Crystal record: Hf5TiN6 (C2/m)

Hf5TiN6 was built from HfN (Fm-3m) by replacing 16.7% of the Hf by Zr in an ordered pattern, then replacing Zr by Ti.

We optimised the atoms and lattice with plane-wave r2SCAN in VASP, keeping the symmetry. For comparison we relaxed it with the machine-learned potential MACE-MPA-0.

Computing times, on virtual CPUs of a shared server
Method | k-points | One run
r2SCAN (VASP) | 7×7×6 | not given
r2SCAN (GPAW) | 7×7×6 | 21 min on 8 CPUs
LAK (VASP) | 7×7×6 | not given
MACE-MPA-0 | n/a | under 1 s on 1 CPU
One run is the wall time to compute the 12-atom cell from scratch, at fixed geometry with those k-points, plus any analysis of its bands, orbitals and charges, which differs between methods.

The density of states is a broadened average over interpolated bands, and can be 20% or more from the value at the Fermi level itself.

The crystal is monoclinic (C2/m). Its primitive cell in fractional coordinates:
a, b, c = 5.482, 5.487, 5.479 Å; α, β, γ = 99.57°, 109.43°, 60.03°
N 0.0831 0.3341 0.2494
N 0.2506 0 0.7506
N 0.4172 0.6659 0.2494
N 0.5828 0.3341 0.7506
N 0.7494 0 0.2494
N 0.9169 0.6659 0.7506
Ti 0 0 0
Hf 0.1639 0.6722 0.5
Hf 0.3341 0.3318 0
Hf 0.5 0 0.5
Hf 0.6659 0.6682 0
Hf 0.8361 0.3278 0.5

At 0 K, MACE-MPA-0 finds no imaginary vibration at the zone centre.

Formation energy (eV/atom): r2SCAN gives −1.983, MACE-MPA-0 gives −1.806
Volume per atom (Å³): r2SCAN gives 11.22, MACE-MPA-0 gives 11.37
Bulk modulus (GPa): MACE-MPA-0 gives 277
Density of states within 0.4 eV of E_F (states/eV per atom): r2SCAN gives 0.32

It has no band gap in r2SCAN, and the states at the Fermi level are mainly Hf d and Ti d.